Relaxed structures: In2CrAlO6

In In2CrAlO6, a fraction x of the In atoms was replaced by Ga. Every composition used one cell of 10 atoms with 2 of these sites, and the atoms and the lattice relaxed.

In2CrAlO6 (R3), spin-polarized, relaxed in LDA (our DFT code):
{"group": "R3", "cell": {"a": 5.15, "c": 13.326}, "sites": [["Al", "3a", 0, 0, 0.7829], ["Cr", "3a", 0, 0, 0.2846], ["In", "3a", 0, 0, 0.0023], ["In", "3a", 0, 0, 0.5023], ["O", "9b", 0.0067, 0.3933, 0.0454], ["O", "9b", 0.0189, 0.619, 0.543]]}

In2CrAlO6 (R3), spin-polarized, relaxed in OFR2 (VASP):
{"group": "R3", "cell": {"a": 5.203, "c": 13.521}, "sites": [["Al", "3a", 0, 0, 0.783], ["Cr", "3a", 0, 0, 0.2846], ["In", "3a", 0, 0, 0.0014], ["In", "3a", 0, 0, 0.5015], ["O", "9b", 0.0062, 0.3923, 0.0459], ["O", "9b", 0.0201, 0.6205, 0.543]]}

InGaCrAlO6 (R3), spin-polarized, relaxed in LDA (our DFT code):
{"group": "R3", "cell": {"a": 5.027, "c": 13.271}, "sites": [["Al", "3a", 0, 0, 0.219], ["Cr", "3a", 0, 0, 0.7131], ["Ga", "3a", 0, 0, 0.0093], ["In", "3a", 0, 0, 0.4991], ["O", "9b", 0.0265, 0.3383, 0.2881], ["O", "9b", 0.0695, 0.7089, 0.786]]}

InGaCrAlO6 (R3), spin-polarized, relaxed in r2SCAN (our DFT code):
{"group": "R3", "cell": {"a": 5.074, "c": 13.457}, "sites": [["Al", "3a", 0, 0, 0.2188], ["Cr", "3a", 0, 0, 0.7134], ["Ga", "3a", 0, 0, 0.0102], ["In", "3a", 0, 0, 0.5002], ["O", "9b", 0.0245, 0.3372, 0.2875], ["O", "9b", 0.0683, 0.7057, 0.7859]]}

InGaCrAlO6 (R3), spin-polarized, relaxed in OFR2 (VASP):
{"group": "R3", "cell": {"a": 5.08, "c": 13.435}, "sites": [["Al", "3a", 0, 0, 0.2189], ["Cr", "3a", 0, 0, 0.7133], ["Ga", "3a", 0, 0, 0.0094], ["In", "3a", 0, 0, 0.4995], ["O", "9b", 0.0259, 0.3379, 0.2878], ["O", "9b", 0.0693, 0.7073, 0.7861]]}

Ga2CrAlO6 (R3), spin-polarized, relaxed in OFR2 (VASP):
{"group": "R3", "cell": {"a": 4.94, "c": 13.331}, "sites": [["Al", "3a", 0, 0, 0.2168], ["Cr", "3a", 0, 0, 0.7151], ["Ga", "3a", 0, 0, 0.0092], ["Ga", "3a", 0, 0, 0.5081], ["O", "9b", 0.0305, 0.3493, 0.2842], ["O", "9b", 0.0383, 0.6735, 0.7871]]}
